Relaxed structures: Cu2CdSnO4

One point defect at a time was put into Cu2CdSnO4: O vacancy (4-fold site); O vacancy (3-fold site); Cu vacancy. The perfect cell has 24 atoms. Its lattice was held, and the atoms relaxed.

A neutral O vacancy (4-fold site) in Cu2CdSnO4 (P312), 24-atom cell, relaxed in PBEsol:
23
Lattice="0 -2.875 4.9796 0 2.875 4.9796 -11.5873 0 0" pbc="T T T"
O -4.725 -1.031 1.823
O -6.846 -1.825 3.205
Cd -0.006 0.019 3.286
Sn -5.81 0.028 3.356
O -4.722 -0.759 5
O -6.964 0.773 5.019
Cd -5.772 2.863 4.993
O -1.061 -0.797 5.058
Cu -2.865 -0.685 5.093
Cu -8.959 0.541 5.449
O -10.465 -1.87 6.612
Cu -8.679 -1.817 6.645
Sn -11.42 0.028 6.562
Sn -5.813 0.027 6.637
O -1.057 1.752 6.577
Cu -2.865 1.704 6.708
O -6.841 -1.832 6.774
Cu -2.863 -0.916 8.005
O -1.051 -0.845 8.037
Cu -8.687 1.007 8.145
O -4.725 -1.011 8.151
O -10.465 0.881 8.244
Cd -0.116 0.012 9.908

A neutral O vacancy (3-fold site) in Cu2CdSnO4 (P312), 24-atom cell, relaxed in PBEsol:
23
Lattice="0 -2.875 4.9796 0 2.875 4.9796 -11.5873 0 0" pbc="T T T"
Cd -11.542 -0.006 0.041
O -6.829 -1.711 2.985
Cd -0.033 -0.013 3.31
Sn -5.751 0.071 3.329
O -4.709 1.861 3.384
Cd -6.319 -2.782 4.913
O -4.752 -0.993 4.863
Cu -2.916 -0.893 5.013
O -6.798 0.787 4.986
O -1.126 -0.909 5.138
Cu -8.659 0.756 5.127
O -10.465 0.87 5.131
Sn -5.402 0.128 6.622
O -10.429 -1.728 6.665
Cu -8.616 -1.603 6.748
Sn -0.009 0.006 6.651
Cu -3.053 1.214 6.71
O -1.251 1.698 6.65
O -6.739 -1.648 6.8
Cu -8.672 1.038 7.969
O -10.463 0.907 8.148
O -1.097 -0.875 8.203
Cu -2.884 -0.882 8.284

A neutral Cu vacancy in Cu2CdSnO4 (P312), 24-atom cell, relaxed in PBEsol:
23
Lattice="0 -2.875 4.9796 0 2.875 4.9796 -11.5873 0 0" pbc="T T T"
O -4.83 -0.993 1.794
O -6.849 -1.852 3.254
Sn -5.797 0.018 3.295
Cd -0.053 -0.048 3.283
O -6.847 0.805 4.949
Cd -5.694 -2.849 5
O -4.731 -0.734 4.988
Cu -8.688 0.718 5.003
O -10.459 0.798 5.044
Cd -0.04 2.828 5.003
O -1.128 -0.9 5.123
Cu -2.896 -0.787 5.129
O -10.472 -1.731 6.637
Sn -0.012 0.021 6.634
Sn -5.787 0.068 6.645
O -1.036 1.749 6.626
Cu -8.699 -1.627 6.734
O -6.854 -1.75 6.784
O -4.731 -1.016 8.135
Cu -2.894 -0.969 8.053
O -1.126 -0.897 8.146
O -10.46 0.804 8.224
Cu -8.687 0.875 8.212
